Relaxed structures: Y4Pd3Cu

In Y4Pd3Cu, one Y atom in 16 (next to 7 Pd) was replaced by Sc, Sr or La. All runs used one cell of 32 atoms, in which the atoms and the lattice relaxed.

Y4Pd3Cu (Pmm2), relaxed in r2SCAN:
{"group": "Pmm2", "cell": {"a": 3.765, "b": 4.512, "c": 10.45}, "sites": [["Cu", "1d", 0.5, 0.5, 0.938], ["Pd", "1a", 0, 0, 0.2758], ["Pd", "1b", 0, 0.5, 0.4474], ["Pd", "1c", 0.5, 0, 0.7856], ["Y", "1a", 0, 0, 0.9993], ["Y", "1b", 0, 0.5, 0.724], ["Y", "1c", 0.5, 0, 0.5], ["Y", "1d", 0.5, 0.5, 0.2237]]}

Y4Pd3Cu (Pmm2), relaxed in PBEsol:
{"group": "Pmm2", "cell": {"a": 3.702, "b": 4.479, "c": 10.349}, "sites": [["Cu", "1d", 0.5, 0.5, 0.9379], ["Pd", "1a", 0, 0, 0.2763], ["Pd", "1b", 0, 0.5, 0.4469], ["Pd", "1c", 0.5, 0, 0.7857], ["Y", "1a", 0, 0, 0.0003], ["Y", "1b", 0, 0.5, 0.723], ["Y", "1c", 0.5, 0, 0.5007], ["Y", "1d", 0.5, 0.5, 0.2231]]}

Y4Pd3Cu (Pmm2), relaxed in HSE06:
{"group": "Pmm2", "cell": {"a": 3.733, "b": 4.626, "c": 10.367}, "sites": [["Cu", "1d", 0.5, 0.5, 0.938], ["Pd", "1a", 0, 0, 0.276], ["Pd", "1b", 0, 0.5, 0.4472], ["Pd", "1c", 0.5, 0, 0.7853], ["Y", "1a", 0, 0, 0.999], ["Y", "1b", 0, 0.5, 0.7232], ["Y", "1c", 0.5, 0, 0.4994], ["Y", "1d", 0.5, 0.5, 0.2259]]}

Sc substituting for Y (next to 7 Pd) in Y4Pd3Cu (Pmm2), 1 in 16, relaxed in r2SCAN:
{"group": "Fmm2", "cell": {"a": 9.02, "b": 14.949, "c": 20.839}, "sites": [["Cu", "8b", 0.25, 0.25, 0.1562], ["Cu", "8d", 0.2492, 0, 0.156], ["Pd", "4a", 0, 0, 0.2353], ["Pd", "4a", 0, 0, 0.7321], ["Pd", "8c", 0, 0.1223, 0.4858], ["Pd", "8c", 0, 0.1249, 0.9861], ["Pd", "8c", 0, 0.2484, 0.7326], ["Pd", "16e", 0.2463, 0.1201, 0.4007], ["Sc", "4a", 0, 0, 0.377], ["Y", "4a", 0, 0, 0.8741], ["Y", "8b", 0.25, 0.25, 0.0121], ["Y", "8c", 0, 0.1249, 0.6254], ["Y", "8c", 0, 0.1249, 0.1253], ["Y", "8c", 0, 0.2491, 0.375], ["Y", "8d", 0.2496, 0, 0.5129], ["Y", "16e", 0.2464, 0.1239, 0.264]]}

Sc substituting for Y (next to 7 Pd) in Y4Pd3Cu (Pmm2), 1 in 16, relaxed in PBEsol:
{"group": "Fmm2", "cell": {"a": 8.952, "b": 14.701, "c": 20.645}, "sites": [["Cu", "8b", 0.25, 0.25, 0.1562], ["Cu", "8d", 0.2492, 0, 0.1562], ["Pd", "4a", 0, 0, 0.2352], ["Pd", "4a", 0, 0, 0.732], ["Pd", "8c", 0, 0.1221, 0.4856], ["Pd", "8c", 0, 0.125, 0.986], ["Pd", "8c", 0, 0.2483, 0.7325], ["Pd", "16e", 0.2466, 0.12, 0.4009], ["Sc", "4a", 0, 0, 0.3767], ["Y", "4a", 0, 0, 0.8737], ["Y", "8b", 0.25, 0.25, 0.0123], ["Y", "8c", 0, 0.1248, 0.6247], ["Y", "8c", 0, 0.125, 0.125], ["Y", "8c", 0, 0.2491, 0.3746], ["Y", "8d", 0.2497, 0, 0.0134], ["Y", "16e", 0.2467, 0.124, 0.2644]]}

Sc substituting for Y (next to 7 Pd) in Y4Pd3Cu (Pmm2), 1 in 16, relaxed in HSE06:
{"group": "Fmm2", "cell": {"a": 9.238, "b": 14.836, "c": 20.679}, "sites": [["Cu", "8b", 0.25, 0.25, 0.1563], ["Cu", "8d", 0.2494, 0, 0.156], ["Pd", "4a", 0, 0, 0.2354], ["Pd", "4a", 0, 0, 0.7322], ["Pd", "8c", 0, 0.1221, 0.4858], ["Pd", "8c", 0, 0.1251, 0.9861], ["Pd", "8c", 0, 0.2485, 0.7328], ["Pd", "16e", 0.2466, 0.1199, 0.4007], ["Sc", "4a", 0, 0, 0.3777], ["Y", "4a", 0, 0, 0.8745], ["Y", "8b", 0.25, 0.25, 0.011], ["Y", "8c", 0, 0.1248, 0.6255], ["Y", "8c", 0, 0.1249, 0.1255], ["Y", "8c", 0, 0.2485, 0.3753], ["Y", "8d", 0.2496, 0, 0.5119], ["Y", "16e", 0.2465, 0.1239, 0.2643]]}

Sr substituting for Y (next to 7 Pd) in Y4Pd3Cu (Pmm2), 1 in 16, relaxed in r2SCAN:
{"group": "Fmm2", "cell": {"a": 9.004, "b": 15.176, "c": 21.031}, "sites": [["Cu", "8b", 0.25, 0.25, 0.1559], ["Cu", "8d", 0.2477, 0, 0.656], ["Pd", "4a", 0, 0, 0.2256], ["Pd", "4a", 0, 0, 0.7332], ["Pd", "8c", 0, 0.1236, 0.9888], ["Pd", "8c", 0, 0.1291, 0.4887], ["Pd", "8c", 0, 0.2484, 0.2319], ["Pd", "16e", 0.2442, 0.1308, 0.9023], ["Sr", "4a", 0, 0, 0.3717], ["Y", "4a", 0, 0, 0.8761], ["Y", "8b", 0.25, 0.25, 0.0142], ["Y", "8c", 0, 0.125, 0.6252], ["Y", "8c", 0, 0.125, 0.1251], ["Y", "8c", 0, 0.2488, 0.8752], ["Y", "8d", 0.2483, 0, 0.513], ["Y", "16e", 0.246, 0.1266, 0.7619]]}

Sr substituting for Y (next to 7 Pd) in Y4Pd3Cu (Pmm2), 1 in 16, relaxed in PBEsol:
{"group": "Fmm2", "cell": {"a": 8.932, "b": 14.937, "c": 20.817}, "sites": [["Cu", "8b", 0.25, 0.25, 0.1561], ["Cu", "8d", 0.2477, 0, 0.6559], ["Pd", "4a", 0, 0, 0.2259], ["Pd", "4a", 0, 0, 0.7331], ["Pd", "8c", 0, 0.1236, 0.9884], ["Pd", "8c", 0, 0.1292, 0.4885], ["Pd", "8c", 0, 0.2484, 0.2319], ["Pd", "16e", 0.2446, 0.1308, 0.9025], ["Sr", "4a", 0, 0, 0.3716], ["Y", "4a", 0, 0, 0.8758], ["Y", "8b", 0.25, 0.25, 0.0145], ["Y", "8c", 0, 0.125, 0.1245], ["Y", "8c", 0, 0.1251, 0.6249], ["Y", "8c", 0, 0.249, 0.8749], ["Y", "8d", 0.2478, 0, 0.5131], ["Y", "16e", 0.2465, 0.1264, 0.7625]]}

Sr substituting for Y (next to 7 Pd) in Y4Pd3Cu (Pmm2), 1 in 16, relaxed in HSE06:
{"group": "Fmm2", "cell": {"a": 9.206, "b": 15.075, "c": 20.914}, "sites": [["Cu", "8b", 0.25, 0.25, 0.1559], ["Cu", "8d", 0.248, 0, 0.6561], ["Pd", "4a", 0, 0, 0.226], ["Pd", "4a", 0, 0, 0.7335], ["Pd", "8c", 0, 0.1229, 0.9886], ["Pd", "8c", 0, 0.1299, 0.4891], ["Pd", "8c", 0, 0.2487, 0.2318], ["Pd", "16e", 0.2442, 0.1315, 0.9022], ["Sr", "4a", 0, 0, 0.3722], ["Y", "4a", 0, 0, 0.8764], ["Y", "8b", 0.25, 0.25, 0.0134], ["Y", "8c", 0, 0.1249, 0.1252], ["Y", "8c", 0, 0.1252, 0.6257], ["Y", "8c", 0, 0.2481, 0.8755], ["Y", "8d", 0.2481, 0, 0.512], ["Y", "16e", 0.2464, 0.1267, 0.7622]]}

La substituting for Y (next to 7 Pd) in Y4Pd3Cu (Pmm2), 1 in 16, relaxed in r2SCAN:
{"group": "Fmm2", "cell": {"a": 9.064, "b": 15.099, "c": 20.937}, "sites": [["Cu", "8b", 0.25, 0.25, 0.1553], ["Cu", "8d", 0.2493, 0, 0.6565], ["La", "4a", 0, 0, 0.3729], ["Pd", "4a", 0, 0, 0.2301], ["Pd", "4a", 0, 0, 0.7324], ["Pd", "8c", 0, 0.1248, 0.9879], ["Pd", "8c", 0, 0.1253, 0.488], ["Pd", "8c", 0, 0.2481, 0.2322], ["Pd", "16e", 0.2478, 0.128, 0.9016], ["Y", "4a", 0, 0, 0.8759], ["Y", "8b", 0.25, 0.25, 0.0136], ["Y", "8c", 0, 0.125, 0.1257], ["Y", "8c", 0, 0.1252, 0.6248], ["Y", "8c", 0, 0.2489, 0.8754], ["Y", "8d", 0.2483, 0, 0.0141], ["Y", "16e", 0.2453, 0.1267, 0.7619]]}

La substituting for Y (next to 7 Pd) in Y4Pd3Cu (Pmm2), 1 in 16, relaxed in PBEsol:
{"group": "Fmm2", "cell": {"a": 8.982, "b": 14.862, "c": 20.74}, "sites": [["Cu", "8b", 0.25, 0.25, 0.1555], ["Cu", "8d", 0.2494, 0, 0.6565], ["La", "4a", 0, 0, 0.3728], ["Pd", "4a", 0, 0, 0.2304], ["Pd", "4a", 0, 0, 0.7323], ["Pd", "8c", 0, 0.1248, 0.9875], ["Pd", "8c", 0, 0.1251, 0.4877], ["Pd", "8c", 0, 0.2481, 0.2321], ["Pd", "16e", 0.2481, 0.1278, 0.9018], ["Y", "4a", 0, 0, 0.8754], ["Y", "8b", 0.25, 0.25, 0.0139], ["Y", "8c", 0, 0.1249, 0.1251], ["Y", "8c", 0, 0.1253, 0.6245], ["Y", "8c", 0, 0.2491, 0.875], ["Y", "8d", 0.2486, 0, 0.0142], ["Y", "16e", 0.2458, 0.1265, 0.7625]]}

La substituting for Y (next to 7 Pd) in Y4Pd3Cu (Pmm2), 1 in 16, relaxed in HSE06:
{"group": "Fmm2", "cell": {"a": 9.287, "b": 14.991, "c": 20.764}, "sites": [["Cu", "8b", 0.25, 0.25, 0.1554], ["Cu", "8d", 0.2498, 0, 0.6566], ["La", "4a", 0, 0, 0.3731], ["Pd", "4a", 0, 0, 0.2304], ["Pd", "4a", 0, 0, 0.7326], ["Pd", "8c", 0, 0.1246, 0.9878], ["Pd", "8c", 0, 0.1253, 0.4878], ["Pd", "8c", 0, 0.2485, 0.2322], ["Pd", "16e", 0.2477, 0.1285, 0.9017], ["Y", "4a", 0, 0, 0.876], ["Y", "8b", 0.25, 0.25, 0.0127], ["Y", "8c", 0, 0.1249, 0.1259], ["Y", "8c", 0, 0.1251, 0.6251], ["Y", "8c", 0, 0.2486, 0.8756], ["Y", "8d", 0.2483, 0, 0.0127], ["Y", "16e", 0.2457, 0.1265, 0.7625]]}
